Crystal record: HgCoF4 (Pbcn)

The starting structure is that of LiFeF4 (Pbcn), with Fe replaced by Co, and Li replaced by Hg.

VASP relaxed the atoms and the lattice in PBE+U, with PBE PAW potentials (F, Co, Hg), a 520 eV cutoff, Gaussian smearing of 0.05 eV, U = 3.32 eV on Co d and 5×2×4 k-points along the computed cell's own vectors. r2SCAN was run once at that geometry, with no U, from the same starting spins. The spins are collinear and spin–orbit coupling is left out, so no moment has an orbital part. An atom's moment is the part within a sphere round it, so the atoms' moments needn't add up to the cell's. In a test, such moments on V to Ni lay typically 0.2 to 0.4 μB from measured ordered moments. In a test, a search of spin orders like the one below ended with antiparallel spins for three in four known antiferromagnets, and with parallel ones for seven in eight ferromagnets.

Computing times, on virtual CPUs of a shared Intel Xeon server
Method | k-points | Work | Runs | Total CPU time
PBE+U (VASP) | 5×2×4 | 1 cell of 24 atoms, relaxed | 7 | 10 h
r2SCAN (VASP) | 5×2×4 | 1 cell of 24 atoms, fixed geometry | 1 | 16 h
A total includes any relaxation, mostly from another method's geometry, and further runs for band edges, spin states, other properties or references, whose cells and meshes can differ.

The PBE+U formation energy is against the pure elements, each relaxed by the same method but with no U on Co. It includes the fitted corrections of Wang et al. (2021) that the Materials Project uses: −0.462 eV for each F and −1.638 eV for each Co. In a test on known compounds, such values lay typically 0.05 eV per atom from measured enthalpies, and over 0.18 in one case of ten. It doesn't show whether the crystal is stable against other compounds.

The crystal is orthorhombic (Pbcn). Its 24-atom cell in POSCAR format:
HgCoF4
1.0
4.7191 0 0
0 13.6238 0
0 0 5.3112
F Co Hg
16 4 4
Direct
0.242 0.7943 0.4397
0.242 0.2057 0.9397
0.2666 0.9271 0.902
0.2666 0.0729 0.402
0.2334 0.4271 0.902
0.2334 0.5729 0.402
0.258 0.7057 0.9397
0.258 0.2943 0.4397
0.742 0.2943 0.0603
0.742 0.7057 0.5603
0.7666 0.5729 0.098
0.7666 0.4271 0.598
0.7334 0.9271 0.598
0.7334 0.0729 0.098
0.758 0.7943 0.0603
0.758 0.2057 0.5603
0 0.6875 0.25
0 0.3125 0.75
0.5 0.1875 0.25
0.5 0.8125 0.75
0 0.9264 0.25
0 0.0736 0.75
0.5 0.4264 0.25
0.5 0.5736 0.75

Spin moments in μB, in the same order of atoms:
PBE+U: 0.00 0.00 −0.02 0.02 −0.02 0.02 0.00 0.00 0.00 0.00 0.02 −0.02 −0.02 0.02 0.00 0.00 2.78 −2.78 2.78 −2.78 0.00 0.00 0.00 0.00
r2SCAN: 0.00 0.00 −0.02 0.02 −0.02 0.02 0.00 0.00 0.00 0.00 0.02 −0.02 −0.02 0.02 0.00 0.00 2.76 −2.76 2.76 −2.76 0.00 0.00 0.00 0.00

Property | Method and value
Net spin moment of the 24-atom cell | PBE+U gives 0.00 μB, r2SCAN gives 0.00 μB
Formation energy | PBE+U gives −1.963 eV/atom
Volume | PBE+U gives 14.23 Å³ per atom

In PBE+U the state given has antiparallel spins that cancel, and a gap at the computed k-points. Its spins started with sizes of 4 μB on Co. The crystal was first relaxed from a start with parallel spins, and two other patterns of signs were then tried at that geometry. The lower lay 18 meV per atom of Co below the first state, so it was relaxed in its turn and is the one given. The first had parallel spins, with a net moment of 12.00 μB for this cell. An order that wasn't tried may lie lower. The relaxation kept the symmetry of the atoms and their starting spins. Any distortions of under 0.02 Å were then averaged out.